Relaxed structures: Ti2PdAl8

In Ti2PdAl8, one Ti atom in 8 was replaced by Mg or Hf. All runs used one cell of 44 atoms, in which the atoms and the lattice relaxed.

Ti2PdAl8 (P4/mmm), relaxed in PBEsol:
{"group": "P4/mmm", "cell": {"a": 4.065, "c": 10.57}, "sites": [["Al", "2e", 0, 0.5, 0.5], ["Al", "2h", 0.5, 0.5, 0.3145], ["Al", "4i", 0, 0.5, 0.1378], ["Pd", "1a", 0, 0, 0], ["Ti", "2g", 0, 0, 0.3207]]}

Ti2PdAl8 (P4/mmm), relaxed in r2SCAN+SOC:
{"group": "P4/mmm", "cell": {"a": 4.074, "c": 10.588}, "sites": [["Al", "2e", 0, 0.5, 0.5], ["Al", "2h", 0.5, 0.5, 0.3143], ["Al", "4i", 0, 0.5, 0.1377], ["Pd", "1a", 0, 0, 0], ["Ti", "2g", 0, 0, 0.3204]]}

Ti2PdAl8 (P4/mmm), relaxed in HSEsol:
{"group": "P4/mmm", "cell": {"a": 4.049, "c": 10.533}, "sites": [["Al", "2e", 0, 0.5, 0.5], ["Al", "2h", 0.5, 0.5, 0.3142], ["Al", "4i", 0, 0.5, 0.1374], ["Pd", "1a", 0, 0, 0], ["Ti", "2g", 0, 0, 0.3201]]}

Ti2PdAl8 (P4/mmm), relaxed in HSE06:
{"group": "P4/mmm", "cell": {"a": 4.071, "c": 10.599}, "sites": [["Al", "2e", 0, 0.5, 0.5], ["Al", "2h", 0.5, 0.5, 0.314], ["Al", "4i", 0, 0.5, 0.1375], ["Pd", "1a", 0, 0, 0], ["Ti", "2g", 0, 0, 0.3202]]}

Mg substituting for Ti in Ti2PdAl8 (P4/mmm), 1 in 8, relaxed in r2SCAN:
{"group": "I4mm", "cell": {"a": 8.188, "c": 21.154}, "sites": [["Al", "8c", 0.2485, 0.2485, 0.6571], ["Al", "8c", 0.2492, 0.2492, 0.3429], ["Al", "8d", 0, 0.2498, 0.4314], ["Al", "8d", 0, 0.25, 0.931], ["Al", "8d", 0, 0.2504, 0.0682], ["Al", "8d", 0, 0.2509, 0.5689], ["Al", "8d", 0, 0.2512, 0.75], ["Al", "8d", 0, 0.2545, 0.2508], ["Mg", "2a", 0, 0, 0.1609], ["Pd", "2a", 0, 0, 0.5005], ["Pd", "2a", 0, 0, 0.9988], ["Pd", "4b", 0, 0.5, 0.4994], ["Ti", "2a", 0, 0, 0.3394], ["Ti", "2a", 0, 0, 0.659], ["Ti", "2a", 0, 0, 0.84], ["Ti", "4b", 0, 0.5, 0.16], ["Ti", "4b", 0, 0.5, 0.3408]]}

Mg substituting for Ti in Ti2PdAl8 (P4/mmm), 1 in 8, relaxed in PBEsol:
{"group": "I4mm", "cell": {"a": 8.172, "c": 21.127}, "sites": [["Al", "8c", 0.2485, 0.2485, 0.6571], ["Al", "8c", 0.2493, 0.2493, 0.3429], ["Al", "8d", 0, 0.2499, 0.4314], ["Al", "8d", 0, 0.25, 0.9309], ["Al", "8d", 0, 0.2504, 0.0681], ["Al", "8d", 0, 0.2508, 0.5688], ["Al", "8d", 0, 0.251, 0.75], ["Al", "8d", 0, 0.2548, 0.251], ["Mg", "2a", 0, 0, 0.1611], ["Pd", "2a", 0, 0, 0.5003], ["Pd", "2a", 0, 0, 0.9986], ["Pd", "4b", 0, 0.5, 0.4993], ["Ti", "2a", 0, 0, 0.3398], ["Ti", "2a", 0, 0, 0.6591], ["Ti", "2a", 0, 0, 0.8399], ["Ti", "4b", 0, 0.5, 0.16], ["Ti", "4b", 0, 0.5, 0.3409]]}

Mg substituting for Ti in Ti2PdAl8 (P4/mmm), 1 in 8, relaxed in r2SCAN+SOC:
{"group": "I4mm", "cell": {"a": 8.188, "c": 21.151}, "sites": [["Al", "8c", 0.2487, 0.2487, 0.6571], ["Al", "8c", 0.2492, 0.2492, 0.3429], ["Al", "8d", 0, 0.2498, 0.4314], ["Al", "8d", 0, 0.25, 0.931], ["Al", "8d", 0, 0.2504, 0.0681], ["Al", "8d", 0, 0.2509, 0.5689], ["Al", "8d", 0, 0.2512, 0.7499], ["Al", "8d", 0, 0.2546, 0.2509], ["Mg", "2a", 0, 0, 0.1609], ["Pd", "2a", 0, 0, 0.5005], ["Pd", "2a", 0, 0, 0.9987], ["Pd", "4b", 0, 0.5, 0.4994], ["Ti", "2a", 0, 0, 0.3395], ["Ti", "2a", 0, 0, 0.659], ["Ti", "2a", 0, 0, 0.84], ["Ti", "4b", 0, 0.5, 0.1599], ["Ti", "4b", 0, 0.5, 0.3408]]}

Mg substituting for Ti in Ti2PdAl8 (P4/mmm), 1 in 8, relaxed in HSE06:
{"group": "I4mm", "cell": {"a": 8.183, "c": 21.188}, "sites": [["Al", "8c", 0.2486, 0.2486, 0.657], ["Al", "8c", 0.2489, 0.2489, 0.3431], ["Al", "8d", 0, 0.2497, 0.4317], ["Al", "8d", 0, 0.25, 0.0678], ["Al", "8d", 0, 0.2503, 0.931], ["Al", "8d", 0, 0.2512, 0.5689], ["Al", "8d", 0, 0.2514, 0.7499], ["Al", "8d", 0, 0.2552, 0.2509], ["Mg", "2a", 0, 0, 0.161], ["Pd", "2a", 0, 0, 0.5007], ["Pd", "2a", 0, 0, 0.998], ["Pd", "4b", 0, 0.5, 0.4994], ["Ti", "2a", 0, 0, 0.3391], ["Ti", "2a", 0, 0, 0.6588], ["Ti", "2a", 0, 0, 0.8401], ["Ti", "4b", 0, 0.5, 0.16], ["Ti", "4b", 0, 0.5, 0.3408]]}

Hf substituting for Ti in Ti2PdAl8 (P4/mmm), 1 in 8, relaxed in r2SCAN:
{"group": "I4mm", "cell": {"a": 8.167, "c": 21.231}, "sites": [["Al", "8c", 0.2478, 0.2478, 0.657], ["Al", "8c", 0.2495, 0.2495, 0.8432], ["Al", "8d", 0, 0.2494, 0.7504], ["Al", "8d", 0, 0.2495, 0.9311], ["Al", "8d", 0, 0.2495, 0.5684], ["Al", "8d", 0, 0.2499, 0.4309], ["Al", "8d", 0, 0.2527, 0.0677], ["Al", "8d", 0, 0.2534, 0.2514], ["Hf", "2a", 0, 0, 0.1601], ["Pd", "2a", 0, 0, 0.0004], ["Pd", "2a", 0, 0, 0.4994], ["Pd", "4b", 0, 0.5, 0.4993], ["Ti", "2a", 0, 0, 0.3397], ["Ti", "2a", 0, 0, 0.6604], ["Ti", "2a", 0, 0, 0.8402], ["Ti", "4b", 0, 0.5, 0.1603], ["Ti", "4b", 0, 0.5, 0.3402]]}

Hf substituting for Ti in Ti2PdAl8 (P4/mmm), 1 in 8, relaxed in PBEsol:
{"group": "I4mm", "cell": {"a": 8.149, "c": 21.193}, "sites": [["Al", "8c", 0.2478, 0.2478, 0.6571], ["Al", "8c", 0.2495, 0.2495, 0.8431], ["Al", "8d", 0, 0.2494, 0.7504], ["Al", "8d", 0, 0.2495, 0.9311], ["Al", "8d", 0, 0.2496, 0.5684], ["Al", "8d", 0, 0.2499, 0.4309], ["Al", "8d", 0, 0.2526, 0.0677], ["Al", "8d", 0, 0.2534, 0.2514], ["Hf", "2a", 0, 0, 0.1602], ["Pd", "2a", 0, 0, 0.0003], ["Pd", "2a", 0, 0, 0.4994], ["Pd", "4b", 0, 0.5, 0.4992], ["Ti", "2a", 0, 0, 0.3397], ["Ti", "2a", 0, 0, 0.6605], ["Ti", "2a", 0, 0, 0.8401], ["Ti", "4b", 0, 0.5, 0.1604], ["Ti", "4b", 0, 0.5, 0.3401]]}

Hf substituting for Ti in Ti2PdAl8 (P4/mmm), 1 in 8, relaxed in r2SCAN+SOC:
{"group": "I4mm", "cell": {"a": 8.167, "c": 21.229}, "sites": [["Al", "8c", 0.2479, 0.2479, 0.657], ["Al", "8c", 0.2495, 0.2495, 0.8432], ["Al", "8d", 0, 0.2494, 0.7504], ["Al", "8d", 0, 0.2495, 0.9311], ["Al", "8d", 0, 0.2495, 0.5684], ["Al", "8d", 0, 0.2499, 0.4309], ["Al", "8d", 0, 0.2527, 0.0677], ["Al", "8d", 0, 0.2533, 0.2514], ["Hf", "2a", 0, 0, 0.1601], ["Pd", "2a", 0, 0, 0.0003], ["Pd", "2a", 0, 0, 0.4994], ["Pd", "4b", 0, 0.5, 0.4993], ["Ti", "2a", 0, 0, 0.3397], ["Ti", "2a", 0, 0, 0.6604], ["Ti", "2a", 0, 0, 0.8402], ["Ti", "4b", 0, 0.5, 0.1602], ["Ti", "4b", 0, 0.5, 0.3402]]}

Hf substituting for Ti in Ti2PdAl8 (P4/mmm), 1 in 8, relaxed in HSEsol:
{"group": "I4mm", "cell": {"a": 8.119, "c": 21.12}, "sites": [["Al", "8c", 0.2477, 0.2477, 0.6569], ["Al", "8c", 0.2495, 0.2495, 0.8433], ["Al", "8d", 0, 0.2493, 0.7504], ["Al", "8d", 0, 0.2494, 0.9313], ["Al", "8d", 0, 0.2497, 0.5682], ["Al", "8d", 0, 0.2498, 0.4311], ["Al", "8d", 0, 0.2529, 0.0674], ["Al", "8d", 0, 0.2537, 0.2515], ["Hf", "2a", 0, 0, 0.16], ["Pd", "2a", 0, 0, 0.0005], ["Pd", "2a", 0, 0, 0.4995], ["Pd", "4b", 0, 0.5, 0.4991], ["Ti", "2a", 0, 0, 0.3399], ["Ti", "2a", 0, 0, 0.6601], ["Ti", "2a", 0, 0, 0.8404], ["Ti", "4b", 0, 0.5, 0.1601], ["Ti", "4b", 0, 0.5, 0.3403]]}

Hf substituting for Ti in Ti2PdAl8 (P4/mmm), 1 in 8, relaxed in HSE06:
{"group": "I4mm", "cell": {"a": 8.165, "c": 21.251}, "sites": [["Al", "8c", 0.2477, 0.2477, 0.6568], ["Al", "8c", 0.2494, 0.2494, 0.8434], ["Al", "8d", 0, 0.2493, 0.7504], ["Al", "8d", 0, 0.2494, 0.9313], ["Al", "8d", 0, 0.2496, 0.5682], ["Al", "8d", 0, 0.2499, 0.4311], ["Al", "8d", 0, 0.253, 0.0674], ["Al", "8d", 0, 0.2538, 0.2515], ["Hf", "2a", 0, 0, 0.1601], ["Pd", "2a", 0, 0, 0.0004], ["Pd", "2a", 0, 0, 0.4994], ["Pd", "4b", 0, 0.5, 0.4992], ["Ti", "2a", 0, 0, 0.3399], ["Ti", "2a", 0, 0, 0.6602], ["Ti", "2a", 0, 0, 0.8404], ["Ti", "4b", 0, 0.5, 0.1601], ["Ti", "4b", 0, 0.5, 0.3403]]}
